Relaxed structures: ZrMo2O8

A uniaxial stress strained ZrMo2O8 along [001]. Positive strain is tensile. The atoms and the rest of the lattice relaxed, so that the only stress is the imposed one.

ZrMo2O8 (Pmn21), relaxed in r2SCAN+SOC:
{"group": "Pmn2_1", "cell": {"a": 5.908, "b": 7.341, "c": 9.195}, "sites": [["Mo", "2a", 0, 0.0779, 0.4015], ["Mo", "2a", 0, 0.5461, 0.6764], ["O", "2a", 0, 0.1267, 0.2122], ["O", "2a", 0, 0.2755, 0.4993], ["O", "2a", 0, 0.3496, 0.7955], ["O", "2a", 0, 0.7241, 0.7932], ["O", "4b", 0.2433, 0.9453, 0.4473], ["O", "4b", 0.2455, 0.4196, 0.0729], ["Zr", "2a", 0, 0.2389, 0.0004]]}

ZrMo2O8 (Pmn21), -2% uniaxial strain along [001], relaxed in r2SCAN:
{"group": "Pmn2_1", "cell": {"a": 5.924, "b": 7.414, "c": 9.01}, "sites": [["Mo", "2a", 0, 0.0788, 0.405], ["Mo", "2a", 0, 0.547, 0.6743], ["O", "2a", 0, 0.1263, 0.2125], ["O", "2a", 0, 0.277, 0.5017], ["O", "2a", 0, 0.3491, 0.7922], ["O", "2a", 0, 0.7204, 0.7966], ["O", "4b", 0.2436, 0.9473, 0.4494], ["O", "4b", 0.246, 0.417, 0.0699], ["Zr", "2a", 0, 0.2372, 0.9982]]}

ZrMo2O8 (Pmn21), -2% uniaxial strain along [001], relaxed in r2SCAN+SOC:
{"group": "Pmn2_1", "cell": {"a": 5.925, "b": 7.416, "c": 9.011}, "sites": [["Mo", "2a", 0, 0.0786, 0.405], ["Mo", "2a", 0, 0.547, 0.6745], ["O", "2a", 0, 0.1264, 0.2126], ["O", "2a", 0, 0.2767, 0.5016], ["O", "2a", 0, 0.3491, 0.7923], ["O", "2a", 0, 0.7207, 0.7963], ["O", "4b", 0.2434, 0.9471, 0.4494], ["O", "4b", 0.246, 0.417, 0.0699], ["Zr", "2a", 0, 0.2371, 0.9982]]}

ZrMo2O8 (Pmn21), -1% uniaxial strain along [001], relaxed in r2SCAN:
{"group": "Pmn2_1", "cell": {"a": 5.924, "b": 7.368, "c": 9.102}, "sites": [["Mo", "2a", 0, 0.0783, 0.4034], ["Mo", "2a", 0, 0.5465, 0.6751], ["O", "2a", 0, 0.1273, 0.2128], ["O", "2a", 0, 0.2765, 0.5004], ["O", "2a", 0, 0.3488, 0.7936], ["O", "2a", 0, 0.7222, 0.7949], ["O", "4b", 0.2438, 0.9468, 0.4483], ["O", "4b", 0.2457, 0.4186, 0.0714], ["Zr", "2a", 0, 0.2381, 0.9993]]}

ZrMo2O8 (Pmn21), -1% uniaxial strain along [001], relaxed in PBEsol:
{"group": "Pmn2_1", "cell": {"a": 5.909, "b": 7.347, "c": 9.083}, "sites": [["Mo", "2a", 0, 0.0796, 0.4043], ["Mo", "2a", 0, 0.5442, 0.6734], ["O", "2a", 0, 0.1292, 0.2132], ["O", "2a", 0, 0.2781, 0.503], ["O", "2a", 0, 0.3469, 0.7934], ["O", "2a", 0, 0.7204, 0.794], ["O", "4b", 0.244, 0.9476, 0.4491], ["O", "4b", 0.2446, 0.4185, 0.0702], ["Zr", "2a", 0, 0.2379, 0.9991]]}

ZrMo2O8 (Pmn21), +1% uniaxial strain along [001], relaxed in r2SCAN:
{"group": "Pmn2_1", "cell": {"a": 5.899, "b": 7.309, "c": 9.286}, "sites": [["Mo", "2a", 0, 0.0772, 0.3995], ["Mo", "2a", 0, 0.5466, 0.6779], ["O", "2a", 0, 0.126, 0.2116], ["O", "2a", 0, 0.2749, 0.4973], ["O", "2a", 0, 0.3508, 0.7975], ["O", "2a", 0, 0.7269, 0.792], ["O", "4b", 0.2433, 0.9441, 0.4461], ["O", "4b", 0.2453, 0.4206, 0.0749], ["Zr", "2a", 0, 0.2396, 0.0014]]}

ZrMo2O8 (Pmn21), +1% uniaxial strain along [001], relaxed in PBEsol:
{"group": "Pmn2_1", "cell": {"a": 5.893, "b": 7.282, "c": 9.267}, "sites": [["Mo", "2a", 0, 0.0788, 0.4007], ["Mo", "2a", 0, 0.5434, 0.6757], ["O", "2a", 0, 0.1288, 0.2125], ["O", "2a", 0, 0.277, 0.5001], ["O", "2a", 0, 0.3481, 0.797], ["O", "2a", 0, 0.7241, 0.7909], ["O", "4b", 0.2436, 0.9453, 0.4471], ["O", "4b", 0.2444, 0.4208, 0.0734], ["Zr", "2a", 0, 0.2396, 0.0012]]}

ZrMo2O8 (Pmn21), +1% uniaxial strain along [001], relaxed in r2SCAN+SOC:
{"group": "Pmn2_1", "cell": {"a": 5.899, "b": 7.308, "c": 9.287}, "sites": [["Mo", "2a", 0, 0.0773, 0.3995], ["Mo", "2a", 0, 0.5466, 0.6779], ["O", "2a", 0, 0.126, 0.2116], ["O", "2a", 0, 0.275, 0.4972], ["O", "2a", 0, 0.3508, 0.7975], ["O", "2a", 0, 0.7269, 0.792], ["O", "4b", 0.2433, 0.944, 0.4461], ["O", "4b", 0.2453, 0.4206, 0.0749], ["Zr", "2a", 0, 0.2396, 0.0014]]}

ZrMo2O8 (Pmn21), +2% uniaxial strain along [001], relaxed in r2SCAN:
{"group": "Pmn2_1", "cell": {"a": 5.89, "b": 7.279, "c": 9.378}, "sites": [["Mo", "2a", 0, 0.0761, 0.3972], ["Mo", "2a", 0, 0.5481, 0.68], ["O", "2a", 0, 0.1242, 0.2106], ["O", "2a", 0, 0.2742, 0.4942], ["O", "2a", 0, 0.3531, 0.7998], ["O", "2a", 0, 0.731, 0.7912], ["O", "4b", 0.2432, 0.9425, 0.4447], ["O", "4b", 0.2453, 0.4212, 0.0772], ["Zr", "2a", 0, 0.2403, 0.0024]]}

ZrMo2O8 (Pmn21), +2% uniaxial strain along [001], relaxed in PBEsol:
{"group": "Pmn2_1", "cell": {"a": 5.884, "b": 7.253, "c": 9.359}, "sites": [["Mo", "2a", 0, 0.0778, 0.3985], ["Mo", "2a", 0, 0.5445, 0.6776], ["O", "2a", 0, 0.1277, 0.2117], ["O", "2a", 0, 0.2761, 0.4976], ["O", "2a", 0, 0.35, 0.7992], ["O", "2a", 0, 0.7277, 0.7899], ["O", "4b", 0.2436, 0.9438, 0.4456], ["O", "4b", 0.2442, 0.4216, 0.0756], ["Zr", "2a", 0, 0.2403, 0.0022]]}

ZrMo2O8 (Pmn21), +2% uniaxial strain along [001], relaxed in r2SCAN+SOC:
{"group": "Pmn2_1", "cell": {"a": 5.889, "b": 7.281, "c": 9.379}, "sites": [["Mo", "2a", 0, 0.076, 0.3971], ["Mo", "2a", 0, 0.5481, 0.6801], ["O", "2a", 0, 0.1243, 0.2106], ["O", "2a", 0, 0.274, 0.4942], ["O", "2a", 0, 0.3531, 0.7998], ["O", "2a", 0, 0.731, 0.7912], ["O", "4b", 0.2433, 0.9424, 0.4446], ["O", "4b", 0.2453, 0.4212, 0.0773], ["Zr", "2a", 0, 0.2403, 0.0024]]}

ZrMo2O8 (Pmn21), +2% uniaxial strain along [001], other dimensions held, relaxed in r2SCAN:
{"group": "Pmn2_1", "cell": {"a": 5.908, "b": 7.342, "c": 9.378}, "sites": [["Mo", "2a", 0, 0.072, 0.396], ["Mo", "2a", 0, 0.5518, 0.6818], ["O", "2a", 0, 0.123, 0.2097], ["O", "2a", 0, 0.2673, 0.4939], ["O", "2a", 0, 0.3583, 0.8016], ["O", "2a", 0, 0.734, 0.792], ["O", "4b", 0.2431, 0.9389, 0.4425], ["O", "4b", 0.2463, 0.4197, 0.0783], ["Zr", "2a", 0, 0.2409, 0.0025]]}

ZrMo2O8 (Pmn21), +2% uniaxial strain along [001], other dimensions held, relaxed in PBEsol:
{"group": "Pmn2_1", "cell": {"a": 5.902, "b": 7.317, "c": 9.359}, "sites": [["Mo", "2a", 0, 0.0739, 0.3975], ["Mo", "2a", 0, 0.5478, 0.6792], ["O", "2a", 0, 0.1266, 0.211], ["O", "2a", 0, 0.2696, 0.4974], ["O", "2a", 0, 0.3549, 0.8007], ["O", "2a", 0, 0.7301, 0.7906], ["O", "4b", 0.2435, 0.9405, 0.4437], ["O", "4b", 0.2453, 0.4203, 0.0764], ["Zr", "2a", 0, 0.2409, 0.0023]]}

ZrMo2O8 (Pmn21), +2% uniaxial strain along [001], other dimensions held, relaxed in r2SCAN+SOC:
{"group": "Pmn2_1", "cell": {"a": 5.908, "b": 7.341, "c": 9.379}, "sites": [["Mo", "2a", 0, 0.0719, 0.3959], ["Mo", "2a", 0, 0.5519, 0.6819], ["O", "2a", 0, 0.123, 0.2096], ["O", "2a", 0, 0.2673, 0.4938], ["O", "2a", 0, 0.3584, 0.8016], ["O", "2a", 0, 0.7341, 0.792], ["O", "4b", 0.2431, 0.9389, 0.4425], ["O", "4b", 0.2463, 0.4197, 0.0784], ["Zr", "2a", 0, 0.241, 0.0025]]}
